Relaxed structures: Hf4C3N

In Hf4C3N, one C atom in 12 (site 2 of 2) was replaced by B, S or Cl. All runs used one cell of 32 atoms, in which the atoms and the lattice relaxed.

Hf4C3N (R-3m), relaxed in r2SCAN (VASP):
{"group": "R-3m", "cell": {"a": 3.26, "c": 31.892}, "sites": [["C", "3b", 0, 0, 0.5], ["C", "6c", 0, 0, 0.2518], ["Hf", "6c", 0, 0, 0.1255], ["Hf", "6c", 0, 0, 0.3762], ["N", "3a", 0, 0, 0]]}

B substituting for C (site 2 of 2) in Hf4C3N (R-3m), 1 in 12, relaxed in r2SCAN (VASP):
{"group": "R-3m", "cell": {"a": 6.535, "c": 31.963}, "sites": [["B", "3b", 0, 0, 0.5], ["C", "6c", 0, 0, 0.252], ["C", "9d", 0, 0.5, 0.5], ["C", "18h", 0.0011, 0.5005, 0.7478], ["Hf", "6c", 0, 0, 0.1256], ["Hf", "6c", 0, 0, 0.3762], ["Hf", "18h", 0.0009, 0.5004, 0.624], ["Hf", "18h", 0.0033, 0.5016, 0.875], ["N", "3a", 0, 0, 0], ["N", "9e", 0, 0.5, 0]]}

B substituting for C (site 2 of 2) in Hf4C3N (R-3m), 1 in 12, relaxed in PBE (Quantum ESPRESSO):
{"group": "R-3m", "cell": {"a": 6.565, "c": 32.108}, "sites": [["B", "3a", 0, 0, 0], ["C", "6c", 0, 0, 0.2483], ["C", "9e", 0, 0.5, 0], ["C", "18h", 0.001, 0.5005, 0.248], ["Hf", "6c", 0, 0, 0.1238], ["Hf", "6c", 0, 0, 0.3744], ["Hf", "18h", 0.0009, 0.5005, 0.1241], ["Hf", "18h", 0.0036, 0.5018, 0.3751], ["N", "3b", 0, 0, 0.5], ["N", "9d", 0, 0.5, 0.5]]}

S substituting for C (site 2 of 2) in Hf4C3N (R-3m), 1 in 12, relaxed in r2SCAN (VASP):
{"group": "R-3m", "cell": {"a": 6.564, "c": 32.137}, "sites": [["C", "6c", 0, 0, 0.2528], ["C", "9d", 0, 0.5, 0.5], ["C", "18h", 0.0004, 0.5002, 0.252], ["Hf", "6c", 0, 0, 0.1253], ["Hf", "6c", 0, 0, 0.3758], ["Hf", "18h", 0.0028, 0.5014, 0.6251], ["Hf", "18h", 0.0173, 0.5087, 0.8777], ["N", "3a", 0, 0, 0], ["N", "9e", 0, 0.5, 0], ["S", "3b", 0, 0, 0.5]]}

S substituting for C (site 2 of 2) in Hf4C3N (R-3m), 1 in 12, relaxed in PBE (Quantum ESPRESSO):
{"group": "R-3m", "cell": {"a": 6.596, "c": 32.287}, "sites": [["C", "6c", 0, 0, 0.2527], ["C", "9d", 0, 0.5, 0.5], ["C", "18h", 0.0003, 0.5002, 0.2519], ["Hf", "6c", 0, 0, 0.1253], ["Hf", "6c", 0, 0, 0.3758], ["Hf", "18h", 0.0027, 0.5013, 0.6251], ["Hf", "18h", 0.0172, 0.5086, 0.8777], ["N", "3a", 0, 0, 0], ["N", "9e", 0, 0.5, 0], ["S", "3b", 0, 0, 0.5]]}

Cl substituting for C (site 2 of 2) in Hf4C3N (R-3m), 1 in 12, relaxed in r2SCAN (VASP):
{"group": "R-3m", "cell": {"a": 6.563, "c": 32.136}, "sites": [["C", "6c", 0, 0, 0.247], ["C", "9e", 0, 0.5, 0], ["C", "18h", 0.0016, 0.5008, 0.7517], ["Cl", "3a", 0, 0, 0], ["Hf", "6c", 0, 0, 0.124], ["Hf", "6c", 0, 0, 0.3744], ["Hf", "18h", 0.003, 0.5015, 0.1253], ["Hf", "18h", 0.0222, 0.5111, 0.3786], ["N", "3b", 0, 0, 0.5], ["N", "9d", 0, 0.5, 0.5]]}

Cl substituting for C (site 2 of 2) in Hf4C3N (R-3m), 1 in 12, relaxed in PBE (Quantum ESPRESSO):
{"group": "R-3m", "cell": {"a": 6.596, "c": 32.289}, "sites": [["C", "6c", 0, 0, 0.247], ["C", "9e", 0, 0.5, 0], ["C", "18h", 0.0014, 0.5007, 0.7516], ["Cl", "3a", 0, 0, 0], ["Hf", "6c", 0, 0, 0.124], ["Hf", "6c", 0, 0, 0.3745], ["Hf", "18h", 0.0029, 0.5014, 0.1253], ["Hf", "18h", 0.0219, 0.511, 0.3786], ["N", "3b", 0, 0, 0.5], ["N", "9d", 0, 0.5, 0.5]]}
